Relaxed structures: Ta2Au

The amount of Zr in Ta2Au was varied, by putting it in place of one Ta atom in cells of 27, 18 and 12 atoms. In each cell the atoms and the lattice relaxed.

Ta2Au (Fmmm), relaxed in HSE03:
{"group": "Fmmm", "cell": {"a": 3.658, "b": 4.294, "c": 13.448}, "sites": [["Au", "4a", 0, 0, 0], ["Ta", "8i", 0, 0, 0.333]]}

Ta2Au (Fmmm), relaxed in HSE06:
{"group": "Fmmm", "cell": {"a": 3.656, "b": 4.285, "c": 13.46}, "sites": [["Au", "4a", 0, 0, 0], ["Ta", "8i", 0, 0, 0.3329]]}

Zr substituting for Ta in Ta2Au (Fmmm), 5.56% Zr, relaxed in r2SCAN:
{"group": "Fmm2", "cell": {"a": 11.09, "b": 12.875, "c": 13.391}, "sites": [["Au", "4a", 0, 0, 0.6678], ["Au", "8c", 0, 0.1674, 0.1654], ["Au", "8d", 0.1691, 0, 0.1683], ["Au", "16e", 0.1661, 0.1666, 0.6673], ["Ta", "4a", 0, 0, 0.3327], ["Ta", "8c", 0, 0.1661, 0.8336], ["Ta", "8c", 0, 0.1678, 0.4998], ["Ta", "8d", 0.1651, 0, 0.4998], ["Ta", "8d", 0.1693, 0, 0.8333], ["Ta", "16e", 0.1655, 0.1671, 0.3322], ["Ta", "16e", 0.171, 0.1688, 0.9992], ["Zr", "4a", 0, 0, 0.0042]]}

Zr substituting for Ta in Ta2Au (Fmmm), 5.56% Zr, relaxed in PBEsol:
{"group": "Fmm2", "cell": {"a": 11.061, "b": 12.769, "c": 13.272}, "sites": [["Au", "4a", 0, 0, 0.6677], ["Au", "8c", 0, 0.1673, 0.1657], ["Au", "8d", 0.1688, 0, 0.1683], ["Au", "16e", 0.1661, 0.1666, 0.6672], ["Ta", "4a", 0, 0, 0.3326], ["Ta", "8c", 0, 0.1662, 0.8331], ["Ta", "8c", 0, 0.1678, 0.5001], ["Ta", "8d", 0.1655, 0, 0.5002], ["Ta", "8d", 0.169, 0, 0.833], ["Ta", "16e", 0.1657, 0.167, 0.332], ["Ta", "16e", 0.1706, 0.1686, 0.9996], ["Zr", "4a", 0, 0, 0.0042]]}

Zr substituting for Ta in Ta2Au (Fmmm), 5.56% Zr, relaxed in HSE03:
{"group": "Fmm2", "cell": {"a": 11.063, "b": 12.878, "c": 13.445}, "sites": [["Au", "4a", 0, 0, 0.668], ["Au", "8c", 0, 0.1673, 0.1654], ["Au", "8d", 0.1691, 0, 0.1682], ["Au", "16e", 0.1661, 0.1666, 0.6673], ["Ta", "4a", 0, 0, 0.3332], ["Ta", "8c", 0, 0.166, 0.8341], ["Ta", "8c", 0, 0.1678, 0.4993], ["Ta", "8d", 0.165, 0, 0.4993], ["Ta", "8d", 0.1693, 0, 0.8338], ["Ta", "16e", 0.1654, 0.1671, 0.3327], ["Ta", "16e", 0.171, 0.1689, 0.9987], ["Zr", "4a", 0, 0, 0.0039]]}

Zr substituting for Ta in Ta2Au (Fmmm), 5.56% Zr, relaxed in HSE06:
{"group": "Fmm2", "cell": {"a": 11.042, "b": 12.86, "c": 13.464}, "sites": [["Au", "4a", 0, 0, 0.668], ["Au", "8c", 0, 0.1673, 0.1655], ["Au", "8d", 0.1691, 0, 0.1682], ["Au", "16e", 0.1661, 0.1666, 0.6673], ["Ta", "4a", 0, 0, 0.3332], ["Ta", "8c", 0, 0.166, 0.8342], ["Ta", "8c", 0, 0.1678, 0.4992], ["Ta", "8d", 0.1649, 0, 0.4992], ["Ta", "8d", 0.1692, 0, 0.8339], ["Ta", "16e", 0.1654, 0.1671, 0.3328], ["Ta", "16e", 0.1709, 0.1689, 0.9986], ["Zr", "4a", 0, 0, 0.0038]]}

Zr substituting for Ta in Ta2Au (Fmmm), 8.33% Zr, relaxed in r2SCAN:
18
Lattice="1.8635 6.444 -0.0011 7.4399 0.004 0.0001 -3.7213 -2.1485 -6.6784" pbc="T T T"
Au -0.002 2.142 -6.659
Au -1.821 4.301 -6.655
Au 1.826 4.294 -6.654
Au -1.86 0.007 -6.642
Ta 0.034 0.003 -4.463
Ta 3.686 -0.001 -4.464
Ta 5.576 2.145 -4.455
Ta 1.866 2.159 -4.474
Ta 3.723 4.291 -4.482
Ta 0.001 4.301 -4.436
Ta 1.861 -0.001 -2.237
Zr 5.579 0.007 -2.169
Ta 0.061 2.196 -2.245
Ta 3.662 2.172 -2.234
Ta 5.527 4.245 -2.249
Ta 1.917 4.277 -2.232
Au 5.582 2.156 -0.028
Au 7.444 4.295 -0.015

Zr substituting for Ta in Ta2Au (Fmmm), 8.33% Zr, relaxed in PBEsol:
18
Lattice="1.8575 6.3815 -0.0009 7.4246 0.0015 0.0005 -3.7132 -2.1268 -6.6216" pbc="T T T"
Au -1.856 0.007 -6.589
Au -0.002 2.122 -6.605
Au -1.824 4.26 -6.601
Au 1.825 4.252 -6.599
Ta 0.031 0.002 -4.428
Ta 3.68 -0.001 -4.43
Ta 1.86 2.137 -4.439
Ta 5.565 2.125 -4.422
Ta 3.713 4.248 -4.446
Ta -0.001 4.258 -4.405
Ta 1.857 -0.001 -2.212
Zr 5.567 0.005 -2.151
Ta 3.66 2.147 -2.209
Ta 0.054 2.17 -2.219
Ta 1.906 4.238 -2.208
Ta 5.52 4.208 -2.222
Au 5.569 2.133 -0.024
Au 7.427 4.25 -0.011

Zr substituting for Ta in Ta2Au (Fmmm), 8.33% Zr, relaxed in HSE03:
18
Lattice="1.8694 6.4422 -0.0014 7.4333 0.0128 0.0001 -3.7205 -2.1513 -6.7021" pbc="T T T"
Au -1.859 0.005 -6.667
Au 0.001 2.14 -6.683
Au -1.815 4.296 -6.68
Au 1.829 4.294 -6.679
Ta 0.033 0.005 -4.472
Ta 3.683 0.002 -4.474
Ta 5.574 2.15 -4.464
Ta 1.867 2.161 -4.485
Ta 3.724 4.292 -4.492
Ta 0.007 4.299 -4.445
Ta 1.859 0.002 -2.251
Ta 0.063 2.196 -2.261
Ta 5.527 4.248 -2.264
Zr 5.575 0.014 -2.182
Ta 3.661 2.175 -2.247
Ta 1.922 4.276 -2.245
Au 5.58 2.16 -0.027
Au 7.442 4.302 -0.015

Zr substituting for Ta in Ta2Au (Fmmm), 8.33% Zr, relaxed in HSE06:
18
Lattice="1.8745 6.429 -0.001 7.431 0.0193 0.0003 -3.7214 -2.1499 -6.7078" pbc="T T T"
Au -1.859 0.003 -6.673
Au 0.003 2.135 -6.688
Au -1.811 4.285 -6.685
Au 1.833 4.285 -6.685
Ta 0.032 0.005 -4.475
Ta 3.683 0.004 -4.477
Ta 5.574 2.149 -4.467
Ta 1.868 2.159 -4.488
Ta 3.726 4.284 -4.495
Ta 0.011 4.289 -4.448
Ta 1.859 0.003 -2.253
Ta 0.065 2.192 -2.265
Ta 5.529 4.242 -2.268
Zr 5.573 0.019 -2.185
Ta 3.66 2.174 -2.249
Ta 1.926 4.267 -2.246
Au 5.58 2.16 -0.026
Au 7.443 4.299 -0.014

Zr substituting for Ta in Ta2Au (Fmmm), 12.5% Zr, relaxed in r2SCAN:
12
Lattice="-3.7394 4.3107 -0.0023 -3.7394 -4.3107 0.0023 0 -2.1589 6.6611" pbc="T T T"
Au -1.87 -2.157 0.015
Au -7.447 0.002 0.032
Au -3.771 0.002 0.032
Ta -3.773 -2.155 2.203
Ta -5.609 0.014 2.228
Ta -1.87 -0.013 2.2
Ta -3.706 2.156 2.201
Ta -3.733 -4.317 4.41
Ta -5.609 -2.168 4.43
Ta -3.746 -0.007 4.408
Zr -1.87 -2.154 4.507
Au -1.87 0.003 6.64

Zr substituting for Ta in Ta2Au (Fmmm), 12.5% Zr, relaxed in PBEsol:
12
Lattice="-3.7186 4.2766 -0.0014 -3.7186 -4.2766 0.0014 0 -2.1404 6.6127" pbc="T T T"
Au -1.859 -2.14 0.015
Au -7.408 0.001 0.03
Au -3.747 0.001 0.03
Ta -3.75 -2.137 2.184
Ta -5.578 0.013 2.207
Ta -1.859 -0.011 2.182
Ta -3.687 2.139 2.183
Ta -3.713 -4.282 4.383
Ta -5.578 -2.149 4.403
Ta -3.725 -0.005 4.382
Zr -1.859 -2.136 4.472
Au -1.859 0.003 6.592

Zr substituting for Ta in Ta2Au (Fmmm), 12.5% Zr, relaxed in HSE03:
12
Lattice="-3.7388 4.3084 -0.004 -3.7388 -4.3084 0.004 0 -2.1603 6.6794" pbc="T T T"
Au -1.869 -2.155 0.013
Au -7.446 0.002 0.031
Au -3.77 0.002 0.031
Ta -3.769 -2.153 2.217
Ta -5.608 0.014 2.24
Ta -1.869 -0.011 2.212
Ta -3.709 2.155 2.213
Ta -3.731 -4.318 4.416
Ta -5.608 -2.171 4.438
Ta -3.746 -0.01 4.412
Zr -1.869 -2.154 4.515
Au -1.869 -0.001 6.66

Zr substituting for Ta in Ta2Au (Fmmm), 12.5% Zr, relaxed in HSE06:
12
Lattice="-3.7344 4.3004 -0.0045 -3.7344 -4.3004 0.0045 0 -2.157 6.6868" pbc="T T T"
Au -1.867 -2.151 0.012
Au -7.438 0.002 0.03
Au -3.765 0.002 0.03
Ta -3.762 -2.149 2.221
Ta -5.602 0.013 2.243
Ta -1.867 -0.01 2.215
Ta -3.707 2.152 2.216
Ta -3.726 -4.311 4.419
Ta -5.602 -2.168 4.443
Ta -3.742 -0.011 4.415
Zr -1.867 -2.151 4.519
Au -1.867 -0.002 6.669
